Relaxed structures: ZrTi3Ge3Si5

In ZrTi3Ge3Si5, one Ge atom in 9 (next to 2 Ge, 7 Si, 3 Ti and 2 Zr) was replaced by Al or Ga. All runs used one cell of 36 atoms, in which the atoms and the lattice relaxed.

ZrTi3Ge3Si5 (P2), relaxed in r2SCAN+D3(BJ):
{"group": "P2", "cell": {"a": 4.907, "b": 8.449, "c": 4.995, "beta": 119.39}, "sites": [["Ge", "1b", 0, 0.903, 0.5], ["Ge", "1c", 0.5, 0.3425, 0], ["Ge", "1d", 0.5, 0.0968, 0.5], ["Si", "1a", 0, 0.1684, 0], ["Si", "1a", 0, 0.8269, 0], ["Si", "1b", 0, 0.5836, 0.5], ["Si", "1c", 0.5, 0.6584, 0], ["Si", "1d", 0.5, 0.4214, 0.5], ["Ti", "1a", 0, 0.5012, 0], ["Ti", "1b", 0, 0.2542, 0.5], ["Ti", "1d", 0.5, 0.7452, 0.5], ["Zr", "1c", 0.5, 0.9985, 0]]}

Al substituting for Ge (next to 2 Ge, 7 Si, 3 Ti and 2 Zr) in ZrTi3Ge3Si5 (P2), 1 in 9, relaxed in r2SCAN:
36
Lattice="0 -8.5078 0 7.4102 0 4.3804 -7.4126 0 4.3846" pbc="T T T"
Si 0.026 -7.049 0.019
Ti 0.001 -4.255 0.005
Si 0.019 -1.415 0.019
Al 1.235 -7.69 2.191
Ti -1.26 -6.324 2.19
Si 1.235 -4.987 2.191
Si -1.241 -3.577 2.196
Ti 1.235 -2.217 2.191
Ge -1.166 -0.763 2.186
Ge 3.636 -0.763 2.195
Zr -4.923 -0.001 4.341
Si -2.472 -7.049 4.383
Si 2.443 -7.049 4.363
Si -4.965 -5.647 4.41
Si 0.022 -5.647 4.356
Si 4.94 -5.604 4.381
Ti -2.472 -4.275 4.383
Ti 2.468 -4.255 4.376
Ge -4.933 -2.922 4.377
Ge -0.01 -2.922 4.389
Ge 4.94 -2.909 4.381
Si -2.472 -1.424 4.383
Si 2.45 -1.415 4.363
Zr -0.021 -0.001 4.425
Zr 4.94 0.001 4.381
Ge -1.238 -7.667 6.597
Ge 3.704 -7.667 6.55
Ti -3.684 -6.324 6.576
Ti 1.233 -6.336 6.573
Si -1.234 -4.963 6.574
Si 3.701 -4.963 6.572
Si -3.702 -3.577 6.57
Si 1.233 -3.584 6.573
Ti -1.241 -2.152 6.579
Ti 3.708 -2.152 6.568
Ge 1.233 -0.831 6.573

Al substituting for Ge (next to 2 Ge, 7 Si, 3 Ti and 2 Zr) in ZrTi3Ge3Si5 (P2), 1 in 9, relaxed in PBEsol:
36
Lattice="0 -8.4318 0 7.3657 0 4.3678 -7.3671 0 4.3703" pbc="T T T"
Si 0.021 -6.981 0.016
Ti 0.001 -4.217 0.005
Si 0.017 -1.411 0.017
Al 1.227 -7.634 2.184
Ti -1.252 -6.27 2.183
Si 1.227 -4.931 2.184
Si -1.233 -3.551 2.188
Ti 1.227 -2.192 2.184
Ge -1.168 -0.75 2.182
Ge 3.623 -0.75 2.186
Si 0.016 -5.603 4.347
Zr -4.894 -0.001 4.33
Si -2.456 -6.981 4.369
Si 2.433 -6.981 4.353
Si -4.929 -5.603 4.391
Si 4.91 -5.568 4.368
Ti -2.456 -4.236 4.369
Ti 2.454 -4.217 4.364
Ge -4.904 -2.884 4.363
Ge -0.009 -2.884 4.376
Ge 4.91 -2.873 4.368
Si -2.456 -1.419 4.369
Si 2.437 -1.411 4.352
Zr -0.019 -0.001 4.409
Zr 4.91 -0.001 4.368
Ge 3.683 -7.616 6.532
Ti 3.686 -2.128 6.548
Ge -1.23 -7.616 6.575
Ti -3.66 -6.27 6.556
Ti 1.227 -6.284 6.553
Si -1.225 -4.908 6.554
Si 3.679 -4.908 6.553
Si -3.679 -3.551 6.551
Si 1.227 -3.56 6.553
Ti -1.233 -2.128 6.558
Ge 1.227 -0.806 6.553

Al substituting for Ge (next to 2 Ge, 7 Si, 3 Ti and 2 Zr) in ZrTi3Ge3Si5 (P2), 1 in 9, relaxed in r2SCAN+D3(BJ):
36
Lattice="0 -8.4386 0 7.3636 0 4.3596 -7.3657 0 4.3631" pbc="T T T"
Si 0.025 -6.988 0.019
Ti 0.001 -4.219 0.005
Si 0.019 -1.405 0.018
Al 1.227 -7.633 2.18
Ti -1.251 -6.275 2.179
Si 1.227 -4.947 2.18
Si -1.233 -3.549 2.185
Ti 1.227 -2.198 2.18
Ge -1.161 -0.758 2.176
Ge 3.615 -0.758 2.184
Si 2.428 -6.988 4.342
Si 0.021 -5.6 4.336
Si 2.435 -1.405 4.342
Zr -4.892 -0.001 4.321
Si -2.456 -6.99 4.362
Si -4.933 -5.6 4.388
Si 4.909 -5.559 4.36
Ti -2.456 -4.24 4.362
Ti 2.453 -4.219 4.356
Ge -4.902 -2.898 4.355
Ge -0.01 -2.898 4.368
Ge 4.909 -2.886 4.36
Si -2.456 -1.415 4.362
Zr -0.02 -0.001 4.403
Zr 4.909 0 4.36
Ge 3.681 -7.606 6.519
Ti -3.661 -6.275 6.544
Ti 1.226 -6.286 6.542
Si -1.225 -4.921 6.542
Si 3.677 -4.921 6.541
Si 1.226 -3.556 6.542
Si -3.679 -3.549 6.538
Ti -1.233 -2.133 6.547
Ti 3.685 -2.133 6.536
Ge 1.226 -0.822 6.542
Ge -1.229 -7.606 6.564

Al substituting for Ge (next to 2 Ge, 7 Si, 3 Ti and 2 Zr) in ZrTi3Ge3Si5 (P2), 1 in 9, relaxed in HSE06:
36
Lattice="0 -8.4866 0 7.3968 0 4.3604 -7.3972 0 4.3611" pbc="T T T"
Si 0.021 -7.022 0.015
Ti 0.001 -4.244 0.006
Si 0.02 -1.43 0.017
Al 1.233 -7.68 2.18
Ti -1.256 -6.306 2.18
Si 1.233 -4.962 2.18
Si -1.237 -3.575 2.186
Ti 1.233 -2.213 2.18
Ge -1.166 -0.749 2.176
Ge 3.632 -0.749 2.185
Si 2.444 -7.022 4.345
Si 0.019 -5.642 4.339
Si 2.446 -1.43 4.343
Zr -4.913 -0.001 4.321
Si -2.466 -7.024 4.361
Si -4.951 -5.642 4.383
Si 4.931 -5.608 4.361
Ti -2.466 -4.266 4.361
Ti 2.465 -4.244 4.355
Ge -4.923 -2.9 4.353
Ge -0.009 -2.9 4.368
Ge 4.931 -2.893 4.361
Si -2.466 -1.433 4.361
Zr -0.019 -0.001 4.401
Zr 4.931 -0.004 4.361
Ge 3.701 -7.667 6.52
Ti -3.675 -6.306 6.542
Ti 1.233 -6.323 6.541
Si -1.232 -4.94 6.542
Si 3.697 -4.94 6.54
Si -3.695 -3.575 6.536
Si 1.233 -3.585 6.541
Ti -1.237 -2.143 6.545
Ti 3.702 -2.143 6.537
Ge 1.233 -0.803 6.541
Ge -1.236 -7.667 6.562

Ga substituting for Ge (next to 2 Ge, 7 Si, 3 Ti and 2 Zr) in ZrTi3Ge3Si5 (P2), 1 in 9, relaxed in r2SCAN:
36
Lattice="0 -8.5141 0 7.4126 0 4.3766 -7.4142 0 4.3794" pbc="T T T"
Si 0.018 -7.05 0.014
Ti 0 -4.263 0.006
Si 0.012 -1.424 0.012
Ga 1.235 -7.694 2.189
Ti -1.257 -6.333 2.189
Si 1.235 -4.98 2.189
Si -1.24 -3.583 2.193
Ti 1.235 -2.204 2.189
Ge -1.191 -0.788 2.185
Ge 3.661 -0.788 2.192
Zr -4.932 -8.507 4.353
Zr -0.012 -8.507 4.404
Zr 4.941 -8.508 4.377
Si -2.472 -7.052 4.378
Si 2.452 -7.05 4.364
Si -4.958 -5.634 4.396
Si 0.014 -5.634 4.361
Si 4.941 -5.607 4.377
Ti -2.472 -4.274 4.378
Ti 2.47 -4.263 4.371
Ge -4.937 -2.919 4.376
Ge -0.007 -2.919 4.381
Ge 4.941 -2.91 4.377
Si -2.472 -1.424 4.378
Si 2.458 -1.424 4.366
Ge -1.235 -7.676 6.582
Ge 3.704 -7.676 6.551
Ti -3.687 -6.333 6.568
Ti 1.234 -6.344 6.567
Si -1.233 -4.969 6.567
Si 3.701 -4.969 6.567
Si -3.704 -3.583 6.564
Si 1.234 -3.59 6.567
Ti -1.239 -2.158 6.57
Ti 3.708 -2.158 6.564
Ge 1.234 -0.828 6.567

Ga substituting for Ge (next to 2 Ge, 7 Si, 3 Ti and 2 Zr) in ZrTi3Ge3Si5 (P2), 1 in 9, relaxed in PBEsol:
36
Lattice="0 -8.4351 0 7.3673 0 4.3641 -7.3679 0 4.3652" pbc="T T T"
Si 0.016 -6.981 0.013
Ti 0 -4.223 0.006
Si 0.011 -1.417 0.01
Ga 1.228 -7.636 2.182
Ti -1.248 -6.278 2.182
Si 1.228 -4.927 2.182
Si -1.231 -3.556 2.185
Ti 1.228 -2.177 2.182
Ge -1.188 -0.769 2.18
Ge 3.643 -0.769 2.185
Zr -4.902 -8.429 4.341
Zr -0.01 -8.429 4.389
Zr 4.911 -8.43 4.364
Si -2.456 -6.982 4.365
Si 2.44 -6.981 4.351
Si -4.923 -5.59 4.379
Si 0.011 -5.59 4.35
Si 4.911 -5.569 4.364
Ti -2.456 -4.233 4.365
Ti 2.455 -4.223 4.359
Ge -4.907 -2.881 4.362
Ge -0.005 -2.881 4.368
Ge 4.911 -2.873 4.364
Si -2.456 -1.418 4.365
Si 2.444 -1.417 4.354
Ge 3.682 -7.623 6.533
Ti -3.665 -6.278 6.548
Ti 1.227 -6.289 6.547
Si -1.225 -4.911 6.547
Si 3.68 -4.911 6.547
Si -3.681 -3.556 6.545
Si 1.227 -3.564 6.547
Ti -1.231 -2.133 6.549
Ti 3.686 -2.133 6.544
Ge 1.227 -0.803 6.547
Ge -1.227 -7.623 6.561

Ga substituting for Ge (next to 2 Ge, 7 Si, 3 Ti and 2 Zr) in ZrTi3Ge3Si5 (P2), 1 in 9, relaxed in r2SCAN+D3(BJ):
36
Lattice="0 -8.4444 0 7.366 0 4.3554 -7.3676 0 4.3581" pbc="T T T"
Si 0.018 -6.989 0.014
Ti 0 -4.227 0.006
Si 0.012 -1.414 0.011
Ga 1.227 -7.635 2.178
Ti -1.248 -6.284 2.178
Si 1.227 -4.94 2.178
Si -1.232 -3.555 2.182
Ti 1.227 -2.183 2.178
Ge -1.185 -0.782 2.175
Ge 3.64 -0.782 2.182
Zr -4.901 -8.438 4.333
Si 2.437 -6.989 4.342
Si 0.013 -5.587 4.34
Si 2.442 -1.414 4.345
Zr -0.011 -8.438 4.382
Zr 4.91 -8.438 4.356
Si -2.456 -6.992 4.357
Si -4.926 -5.587 4.374
Si 4.91 -5.562 4.356
Ti -2.456 -4.238 4.357
Ti 2.455 -4.227 4.35
Ge -4.906 -2.895 4.354
Ge -0.006 -2.895 4.36
Ge 4.91 -2.887 4.356
Si -2.456 -1.415 4.357
Ge -1.227 -7.615 6.55
Ge 3.68 -7.615 6.52
Ti -3.665 -6.284 6.536
Ti 1.227 -6.294 6.535
Si -1.225 -4.925 6.535
Si 3.678 -4.925 6.535
Si -3.681 -3.555 6.533
Si 1.227 -3.562 6.535
Ti -1.231 -2.139 6.538
Ti 3.684 -2.139 6.532
Ge 1.227 -0.819 6.535

Ga substituting for Ge (next to 2 Ge, 7 Si, 3 Ti and 2 Zr) in ZrTi3Ge3Si5 (P2), 1 in 9, relaxed in HSE06:
36
Lattice="0 -8.4927 0 7.4 0 4.3566 -7.4 0 4.3567" pbc="T T T"
Si 0.014 -7.021 0.01
Ti 0 -4.252 0.007
Si 0.014 -1.437 0.011
Ga 1.233 -7.69 2.178
Ti -1.254 -6.314 2.178
Si 1.233 -4.956 2.178
Si -1.237 -3.581 2.183
Ti 1.233 -2.2 2.178
Ge -1.188 -0.77 2.175
Ge 3.655 -0.77 2.182
Zr -4.921 -8.488 4.329
Si 2.453 -7.021 4.347
Si 0.014 -5.632 4.341
Ti 2.466 -4.252 4.349
Si 2.453 -1.437 4.345
Zr -0.012 -8.488 4.384
Zr 4.933 -8.491 4.357
Si -2.467 -7.025 4.357
Si -4.947 -5.632 4.372
Si 4.933 -5.61 4.357
Ti -2.467 -4.266 4.357
Ge -4.928 -2.898 4.352
Ge -0.006 -2.898 4.361
Ge 4.933 -2.893 4.357
Si -2.467 -1.435 4.357
Ge -1.234 -7.676 6.549
Ge 3.701 -7.676 6.521
Ti -3.679 -6.314 6.535
Ti 1.233 -6.33 6.535
Si -1.23 -4.944 6.535
Si 3.697 -4.944 6.535
Si -3.697 -3.581 6.531
Si 1.233 -3.59 6.535
Ti -1.235 -2.147 6.537
Ti 3.702 -2.147 6.533
Ge 1.233 -0.802 6.535
